Orthorhombic Tl2Au4SbBi from first principles

This crystal was modelled from In2Au4SbBi (Fmmm) by replacing In by Tl.

We optimised the atoms and lattice with plane-wave PBEsol in VASP, keeping the symmetry. We then ran the hybrid HSE06 (VASP) on the result. For comparison we relaxed it with the machine-learned potential PET-MAD-S 1.6.

Computing times, on virtual CPUs of a shared Intel Xeon server
Method | k-points | One run
PBEsol (VASP) | 7×7×7 | not given
r2SCAN (GPAW) | 7×7×7 | 5.2 min on 8 CPUs
rMS-RPBEl (VASP) | 7×7×7 | not given
HSE06 (VASP) | 6×6×6 | not given
PET-MAD-S 1.6 | n/a | under 1 s on 1 CPU
One run is the wall time to compute the 8-atom cell from scratch, at fixed geometry with those k-points, plus any analysis of its bands, orbitals and charges, which differs between methods. HSE06 (VASP) takes its exact exchange from every second k-point along each axis.

A machine-learned potential finds that this structure, once disturbed, distorts and gains at least 26 meV per atom. HSE06 tends to make a metal's bands too wide and its moments too large, so a GGA is often nearer to measurement. The density of states is a broadened average over interpolated bands, and can be 20% or more from the value at the Fermi level itself.

{"space_group": "Fmmm (No. 69)", "abc_angstrom": [7.774, 8.505, 11.551], "angles": [90, 90, 90], "sites": [["Tl", "8f", 0.25, 0.25, 0.25], ["Sb", "4b", 0, 0, 0.5], ["Au", "8e", 0.25, 0.25, 0], ["Au", "8i", 0, 0, 0.256], ["Bi", "4a", 0, 0, 0]]}

Method | Formation energy (eV/atom) | Volume per atom (Å³) | Density of states at E_F (states/eV per atom) | Highest phonon at Γ (cm⁻¹)
PBEsol | 0.010 | 23.87 | 0.43 | 121
HSE06 | n/a | n/a | 0.33 | n/a
PET-MAD-S 1.6 | 0.021 | 25.06 | n/a | 107

It has no band gap in PBEsol. It has none in HSE06 either. With 10×10×10 k-points in place of 7×7×7, PBEsol gives a density of states at E_F of 0.39 states/eV per atom.

At 0 K, PBEsol finds a vibration that is very soft or unstable.